Relaxed structures: HfTi2VO8

One point defect at a time was put into HfTi2VO8: O vacancy (next to 1 Hf, 1 Ti and 1 V); O vacancy (next to 1 Hf and 2 Ti); O vacancy (next to 2 Ti and 1 V). The perfect cell has 24 atoms. Its lattice was held, and the atoms relaxed.

A neutral O vacancy (next to 1 Hf, 1 Ti and 1 V) in HfTi2VO8 (Cmmm), 24-atom cell, spin-polarized, relaxed in LDA (VASP):
23
Lattice="0 6.4832 0 -6.5042 0 0 3.2521 -3.2416 5.9317" pbc="T T T"
O -5.243 0.017 0
O -1.262 0.017 0
O -4.458 3.206 0.068
O -2.046 3.206 0.068
Hf 0 3.255 0.077
O -3.252 5.412 1.542
Ti 0 0.022 1.567
O 0 1.91 1.553
Ti -3.252 3.588 1.561
O 0 4.582 1.57
O -1.376 0.019 2.93
O 1.376 0.019 2.93
O -4.522 3.208 2.899
O -1.983 3.208 2.899
V 0 3.238 2.887
V -3.252 -0.135 3.194
O 0 -1.923 4.291
O 0 1.871 4.266
O -3.252 -1.373 4.445
O -3.252 1.274 4.364
Ti 0 -0.063 4.455
Ti -3.252 3.157 4.466
Hf 0 3.135 5.689

A neutral O vacancy (next to 1 Hf and 2 Ti) in HfTi2VO8 (Cmmm), 24-atom cell, spin-polarized, relaxed in LDA (VASP):
{"group": "Imm2", "cell": {"a": 6.483, "b": 11.863, "c": 6.504}, "sites": [["Hf", "2a", 0, 0, 0.5009], ["Hf", "2b", 0, 0.5, 0.4356], ["O", "2a", 0, 0, 0.1941], ["O", "2a", 0, 0, 0.811], ["O", "2b", 0, 0.5, 0.1356], ["O", "4d", 0, 0.2431, 0.8037], ["O", "4d", 0, 0.2468, 0.2071], ["O", "8e", 0.1969, 0.3751, 0.5133], ["O", "8e", 0.2045, 0.1316, 0.4969], ["Ti", "4d", 0, 0.1204, 0.0043], ["Ti", "4d", 0, 0.3509, 0.0104], ["V", "4d", 0, 0.2497, 0.5094]]}

A neutral O vacancy (next to 2 Ti and 1 V) in HfTi2VO8 (Cmmm), 24-atom cell, spin-polarized, relaxed in LDA (VASP):
{"group": "Imm2", "cell": {"a": 6.483, "b": 11.863, "c": 6.504}, "sites": [["Hf", "4d", 0, 0.2509, 0.514], ["O", "2a", 0, 0, 0.1648], ["O", "2b", 0, 0.5, 0.2018], ["O", "2b", 0, 0.5, 0.7946], ["O", "4d", 0, 0.2526, 0.8183], ["O", "4d", 0, 0.2624, 0.2012], ["O", "8e", 0.1959, 0.1141, 0.4981], ["O", "8e", 0.2104, 0.3812, 0.4983], ["Ti", "4d", 0, 0.144, 0.0296], ["Ti", "4d", 0, 0.3856, 0.9972], ["V", "2a", 0, 0, 0.4386], ["V", "2b", 0, 0.5, 0.4935]]}
